Relaxed structures: Au2AgInSb

Films of Au2AgInSb with (11-20) faces were cut to different thicknesses. Each has the bulk's composition, and bare surfaces. The in-plane lattice was held at the bulk's, and all atoms relaxed.

Au2AgInSb (P3m1), relaxed in r2SCAN:
{"group": "P3m1", "cell": {"a": 4.331, "c": 6.938}, "sites": [["Ag", "1a", 0, 0, 0.3846], ["Au", "1a", 0, 0, 0.7959], ["Au", "1c", "2/3", "1/3", 0.1993], ["In", "1c", "2/3", "1/3", 0.6106], ["Sb", "1b", "1/3", "2/3", 0.0096]]}

Au2AgInSb (P3m1), relaxed in PBEsol:
{"group": "P3m1", "cell": {"a": 4.324, "c": 6.768}, "sites": [["Ag", "1a", 0, 0, 0.381], ["Au", "1a", 0, 0, 0.7993], ["Au", "1c", "2/3", "1/3", 0.1958], ["In", "1c", "2/3", "1/3", 0.6124], ["Sb", "1b", "1/3", "2/3", 0.0115]]}

The (11-20) surface of Au2AgInSb (P3m1), 4.3 Å film, relaxed in r2SCAN:
10
Lattice="6.9531 0 0 0 7.4925 0 0 0 15.1393" pbc="T T F"
Sb 6.064 1.052 5.764
Ag 4.567 3.785 6.111
In 3.106 6.02 7.045
Au 5.893 6.159 7.038
Au 1.23 0.467 7.333
Au 1.23 4.213 7.806
In 3.106 2.274 8.094
Au 5.893 2.412 8.101
Ag 4.567 0.039 9.029
Sb 6.064 4.798 9.375

The (11-20) surface of Au2AgInSb (P3m1), 4.3 Å film, relaxed in PBEsol:
10
Lattice="6.7613 0 0 0 7.4931 0 0 0 15.1393" pbc="T T F"
Sb 5.846 1.09 5.809
Ag 4.457 3.768 6.204
In 3.014 6.028 7.028
Au 5.803 6.135 6.956
Au 1.163 0.463 7.424
Au 1.163 4.209 7.716
In 3.014 2.281 8.111
Au 5.803 2.388 8.184
Ag 4.457 0.022 8.935
Sb 5.846 4.837 9.33

The (11-20) surface of Au2AgInSb (P3m1), 6.4 Å film, relaxed in r2SCAN:
15
Lattice="6.9531 0 0 0 7.4925 0 0 0 17.2786" pbc="T T F"
Sb 0.493 0.826 5.998
Au 5.192 6.893 6.246
In 2.406 5.983 6.374
Au 1.029 3.436 6.85
Ag 4.685 4.328 7.234
Au 1.179 0.298 8.639
Au 5.828 2.037 8.639
In 3.032 2.329 8.639
Sb 0.12 5.275 8.639
Ag 3.95 7.067 8.639
Ag 4.685 4.328 10.045
Au 1.029 3.436 10.428
In 2.406 5.983 10.904
Au 5.192 6.893 11.032
Sb 0.493 0.826 11.281

The (11-20) surface of Au2AgInSb (P3m1), 6.4 Å film, relaxed in PBEsol:
15
Lattice="6.7613 0 0 0 7.4931 0 0 0 17.2786" pbc="T T F"
Sb 0.211 1.01 6.205
Au 5.093 6.614 6.244
In 2.438 5.867 6.624
Au 0.814 3.622 6.854
Ag 4.667 4.04 7.129
Au 1.408 0.203 8.639
Au 5.881 2.005 8.639
In 2.837 2.534 8.639
Sb 6.651 5.482 8.639
Ag 4.108 7.415 8.639
Ag 4.667 4.04 10.15
Au 0.814 3.622 10.424
In 2.438 5.867 10.655
Au 5.093 6.614 11.035
Sb 0.211 1.01 11.073

The (11-20) surface of Au2AgInSb (P3m1), 8.6 Å film, relaxed in r2SCAN:
20
Lattice="6.9531 0 0 0 7.4925 0 0 0 19.4179" pbc="T T F"
Sb 0.351 0.964 6.323
In 2.449 6.296 6.483
Au 1.483 3.567 6.606
Au 5.163 6.746 6.648
Ag 4.211 4.159 7.243
Sb 6.745 5.005 8.29
Au 6.007 2.235 8.486
In 2.718 2.233 8.67
Au 1.254 7.442 8.872
Ag 4.385 0.065 9.205
Ag 4.385 3.811 10.213
Au 1.254 3.696 10.545
In 2.718 5.979 10.747
Au 6.007 5.982 10.932
Sb 6.745 1.259 11.128
Ag 4.211 0.412 12.175
Au 5.163 2.999 12.77
Au 1.483 7.313 12.812
In 2.449 2.55 12.935
Sb 0.351 4.71 13.094

The (11-20) surface of Au2AgInSb (P3m1), 8.6 Å film, relaxed in PBEsol:
20
Lattice="6.7613 0 0 0 7.4931 0 0 0 19.4179" pbc="T T F"
Sb 0.327 0.954 6.291
In 2.334 6.269 6.522
Au 1.427 3.497 6.648
Au 5.004 6.747 6.625
Ag 4.07 4.171 7.307
Sb 6.557 5.031 8.261
Au 5.938 2.261 8.496
In 2.67 2.223 8.756
Au 1.127 7.487 8.889
Ag 4.352 0.075 9.183
Ag 4.352 3.821 10.234
Au 1.127 3.74 10.529
In 2.67 5.969 10.662
Au 5.938 6.007 10.922
Sb 6.557 1.284 11.157
Ag 4.07 0.425 12.111
Au 5.004 3 12.793
Au 1.427 7.244 12.77
In 2.334 2.523 12.896
Sb 0.327 4.701 13.126
